Relaxed structures: Al

In pure Al, one Al atom in 27 was replaced by Cd or Sn. All runs used one cell of 27 atoms, in which the atoms and the lattice relaxed.

Cd substituting for Al in Al (Fm-3m), 1 in 27, relaxed in r2SCAN (our DFT code):
{"group": "Fm-3m", "cell": {"a": 12.046}, "sites": [["Al", "24e", 0, 0, 0.3332], ["Al", "32f", 0.1667, 0.1667, 0.3333], ["Al", "48h", 0, 0.1687, 0.1687], ["Cd", "4a", 0, 0, 0]]}

Cd substituting for Al in Al (Fm-3m), 1 in 27, relaxed in PBE (our DFT code):
{"group": "Fm-3m", "cell": {"a": 12.188}, "sites": [["Al", "24e", 0, 0, 0.3331], ["Al", "32f", 0.1668, 0.1668, 0.3332], ["Al", "48h", 0, 0.1687, 0.1687], ["Cd", "4a", 0, 0, 0]]}

Cd substituting for Al in Al (Fm-3m), 1 in 27, relaxed in AM05 (VASP):
{"group": "Fm-3m", "cell": {"a": 12.078}, "sites": [["Al", "24e", 0, 0, 0.3332], ["Al", "32f", 0.1667, 0.1667, 0.3333], ["Al", "48h", 0, 0.1684, 0.1684], ["Cd", "4a", 0, 0, 0]]}

Cd substituting for Al in Al (Fm-3m), 1 in 27, relaxed in r2SCAN+SOC (our DFT code):
{"group": "Fm-3m", "cell": {"a": 12.046}, "sites": [["Al", "24e", 0, 0, 0.3332], ["Al", "32f", 0.1667, 0.1667, 0.3333], ["Al", "48h", 0, 0.1687, 0.1687], ["Cd", "4a", 0, 0, 0]]}

Sn substituting for Al in Al (Fm-3m), 1 in 27, relaxed in r2SCAN (our DFT code):
{"group": "Fm-3m", "cell": {"a": 12.084}, "sites": [["Al", "24e", 0, 0, 0.333], ["Al", "32f", 0.1669, 0.1669, 0.3331], ["Al", "48h", 0, 0.1702, 0.1702], ["Sn", "4a", 0, 0, 0]]}

Sn substituting for Al in Al (Fm-3m), 1 in 27, relaxed in PBE (our DFT code):
{"group": "Fm-3m", "cell": {"a": 12.23}, "sites": [["Al", "24e", 0, 0, 0.3332], ["Al", "32f", 0.1668, 0.1668, 0.3332], ["Al", "48h", 0, 0.1703, 0.1703], ["Sn", "4a", 0, 0, 0]]}

Sn substituting for Al in Al (Fm-3m), 1 in 27, relaxed in AM05 (VASP):
{"group": "Fm-3m", "cell": {"a": 12.118}, "sites": [["Al", "24e", 0, 0, 0.3331], ["Al", "32f", 0.1668, 0.1668, 0.3332], ["Al", "48h", 0, 0.17, 0.17], ["Sn", "4a", 0, 0, 0]]}

Sn substituting for Al in Al (Fm-3m), 1 in 27, relaxed in r2SCAN+SOC (our DFT code):
{"group": "Fm-3m", "cell": {"a": 12.082}, "sites": [["Al", "24e", 0, 0, 0.3331], ["Al", "32f", 0.1668, 0.1668, 0.3332], ["Al", "48h", 0, 0.1702, 0.1702], ["Sn", "4a", 0, 0, 0]]}
